Relaxed structures from a DFT study of GaAs (F-43m) with Bi on 6.25% of the As sites (1.4×10²¹ cm⁻³); periodic array of neutral dopants, at the undoped r2SCAN lattice

They can include metastable forms, forms that only their symmetry keeps from distorting, and reference structures, such as a clean host or a free molecule. Many lattices were held, and may come from another functional.

A doped cell (BiGa16As15), relaxed in r2SCAN on the undoped crystal's lattice:
{"group": "I-43m", "cell": {"a": 11.336}, "sites": [["As", "6b", 0, 0, 0.5], ["As", "24g", 0.0001, 0.2526, 0.2526], ["Bi", "2a", 0, 0, 0], ["Ga", "8c", 0.1341, 0.1341, 0.8659], ["Ga", "24g", 0.1236, 0.1236, 0.3753]]}
